Relaxed structures: AuSn

A uniaxial stress strained AuSn along [11-20]. Positive strain is tensile. The atoms and the rest of the lattice relaxed, so that the only stress is the imposed one.

AuSn (P63/mmc), relaxed in SOGGA (VASP):
{"group": "P6_3/mmc", "cell": {"a": 4.315, "c": 5.502}, "sites": [["Au", "2a", 0, 0, 0], ["Sn", "2c", "1/3", "2/3", 0.25]]}

AuSn (P63/mmc), -0.5% uniaxial strain along [11-20], relaxed in r2SCAN (our DFT code) (doubtful: the k-mesh, or the interpolation on it, may be too coarse):
{"group": "Cmcm", "cell": {"a": 4.336, "b": 7.578, "c": 5.598}, "sites": [["Au", "4a", 0, 0, 0], ["Sn", "4c", 0, 0.3319, 0.25]]}

AuSn (P63/mmc), -0.5% uniaxial strain along [11-20], relaxed in PBEsol (our DFT code) (doubtful: the k-mesh, or the interpolation on it, may be too coarse):
{"group": "Cmcm", "cell": {"a": 4.315, "b": 7.542, "c": 5.542}, "sites": [["Au", "4a", 0, 0, 0], ["Sn", "4c", 0, 0.332, 0.25]]}

AuSn (P63/mmc), -0.5% uniaxial strain along [11-20], relaxed in SOGGA (VASP) (doubtful: the k-mesh, or the interpolation on it, may be too coarse):
{"group": "Cmcm", "cell": {"a": 4.294, "b": 7.507, "c": 5.503}, "sites": [["Au", "4a", 0, 0, 0], ["Sn", "4c", 0, 0.3319, 0.25]]}

AuSn (P63/mmc), -0.5% uniaxial strain along [11-20], relaxed in HSE06 (our DFT code) (doubtful: differences from other cells or methods may come from unequal k-meshes, smearings or other settings):
{"group": "Cmcm", "cell": {"a": 4.342, "b": 7.578, "c": 5.586}, "sites": [["Au", "4a", 0, 0, 0], ["Sn", "4c", 0, 0.3323, 0.25]]}

AuSn (P63/mmc), +0.5% uniaxial strain along [11-20], relaxed in r2SCAN (our DFT code) (doubtful: the k-mesh, or the interpolation on it, may be too coarse):
{"group": "Cmcm", "cell": {"a": 4.379, "b": 7.514, "c": 5.594}, "sites": [["Au", "4a", 0, 0, 0], ["Sn", "4c", 0, 0.3347, 0.75]]}

AuSn (P63/mmc), +0.5% uniaxial strain along [11-20], relaxed in PBEsol (our DFT code) (doubtful: the k-mesh, or the interpolation on it, may be too coarse):
{"group": "Cmcm", "cell": {"a": 4.358, "b": 7.478, "c": 5.539}, "sites": [["Au", "4a", 0, 0, 0], ["Sn", "4c", 0, 0.3347, 0.75]]}

AuSn (P63/mmc), +0.5% uniaxial strain along [11-20], relaxed in SOGGA (VASP) (doubtful: the k-mesh, or the interpolation on it, may be too coarse):
{"group": "Cmcm", "cell": {"a": 4.337, "b": 7.44, "c": 5.501}, "sites": [["Au", "4a", 0, 0, 0], ["Sn", "4c", 0, 0.3348, 0.75]]}

AuSn (P63/mmc), +0.5% uniaxial strain along [11-20], relaxed in HSE06 (our DFT code) (doubtful: differences from other cells or methods may come from unequal k-meshes, smearings or other settings):
{"group": "Cmcm", "cell": {"a": 4.385, "b": 7.539, "c": 5.578}, "sites": [["Au", "4a", 0, 0, 0], ["Sn", "4c", 0, 0.3344, 0.75]]}

AuSn (P63/mmc), +1% uniaxial strain along [11-20], relaxed in SOGGA (VASP) (doubtful: the k-mesh, or the interpolation on it, may be too coarse):
{"group": "Cmcm", "cell": {"a": 4.358, "b": 7.404, "c": 5.502}, "sites": [["Au", "4a", 0, 0, 0], ["Sn", "4c", 0, 0.3362, 0.75]]}

AuSn (P63/mmc), +1% uniaxial strain along [11-20], other dimensions held, relaxed in r2SCAN (our DFT code):
{"group": "Cmcm", "cell": {"a": 4.401, "b": 7.547, "c": 5.595}, "sites": [["Au", "4a", 0, 0, 0], ["Sn", "4c", 0, 0.3348, 0.75]]}

AuSn (P63/mmc), +1% uniaxial strain along [11-20], other dimensions held, relaxed in PBEsol (our DFT code):
{"group": "Cmcm", "cell": {"a": 4.38, "b": 7.511, "c": 5.54}, "sites": [["Au", "4a", 0, 0, 0], ["Sn", "4c", 0, 0.3347, 0.75]]}

AuSn (P63/mmc), +1% uniaxial strain along [11-20], other dimensions held, relaxed in SOGGA (VASP):
{"group": "Cmcm", "cell": {"a": 4.358, "b": 7.474, "c": 5.502}, "sites": [["Au", "4a", 0, 0, 0], ["Sn", "4c", 0, 0.3348, 0.75]]}

AuSn (P63/mmc), +1% uniaxial strain along [11-20], other dimensions held, relaxed in HSE06 (our DFT code):
{"group": "Cmcm", "cell": {"a": 4.407, "b": 7.558, "c": 5.582}, "sites": [["Au", "4a", 0, 0, 0], ["Sn", "4c", 0, 0.3347, 0.75]]}
